Relaxed structures: KLaHf2O6

In KLaHf2O6, every La atom was replaced by Al, Sc, Y or Bi. Each began in the structure of KLaHf2O6, and the atoms and the lattice relaxed within its symmetry.

KLaHf2O6 (P4/mmm), unstable to distortion according to a learned potential, relaxed in PBE (Quantum ESPRESSO):
{"group": "P4/mmm", "cell": {"a": 4.112, "c": 8.3}, "sites": [["Hf", "2g", 0, 0, 0.2476], ["K", "1c", 0.5, 0.5, 0], ["La", "1d", 0.5, 0.5, 0.5], ["O", "1a", 0, 0, 0], ["O", "1b", 0, 0, 0.5], ["O", "4i", 0, 0.5, 0.2816]]}

KAlHf2O6 (P4/mmm), unstable to distortion according to a learned potential, relaxed in PBE (Quantum ESPRESSO):
{"group": "P4/mmm", "cell": {"a": 4.078, "c": 8.106}, "sites": [["Al", "1d", 0.5, 0.5, 0.5], ["Hf", "2g", 0, 0, 0.2581], ["K", "1c", 0.5, 0.5, 0], ["O", "1a", 0, 0, 0], ["O", "1b", 0, 0, 0.5], ["O", "4i", 0, 0.5, 0.2992]]}

KYHf2O6 (P4/mmm), unstable to distortion according to a learned potential, relaxed in r2SCAN (VASP):
{"group": "P4/mmm", "cell": {"a": 4.044, "c": 8.164}, "sites": [["Hf", "2g", 0, 0, 0.251], ["K", "1c", 0.5, 0.5, 0], ["O", "1a", 0, 0, 0], ["O", "1b", 0, 0, 0.5], ["O", "4i", 0, 0.5, 0.2898], ["Y", "1d", 0.5, 0.5, 0.5]]}

KYHf2O6 (P4/mmm), held on the lattice of KLaHf2O6, relaxed in r2SCAN (VASP):
{"group": "P4/mmm", "cell": {"a": 4.079, "c": 8.236}, "sites": [["Hf", "2g", 0, 0, 0.2517], ["K", "1c", 0.5, 0.5, 0], ["O", "1a", 0, 0, 0], ["O", "1b", 0, 0, 0.5], ["O", "4i", 0, 0.5, 0.2898], ["Y", "1d", 0.5, 0.5, 0.5]]}

KYHf2O6 (P4/mmm), held on the lattice of KLaHf2O6, relaxed in PBE (Quantum ESPRESSO):
{"group": "P4/mmm", "cell": {"a": 4.112, "c": 8.3}, "sites": [["Hf", "2g", 0, 0, 0.2523], ["K", "1c", 0.5, 0.5, 0], ["O", "1a", 0, 0, 0], ["O", "1b", 0, 0, 0.5], ["O", "4i", 0, 0.5, 0.2906], ["Y", "1d", 0.5, 0.5, 0.5]]}
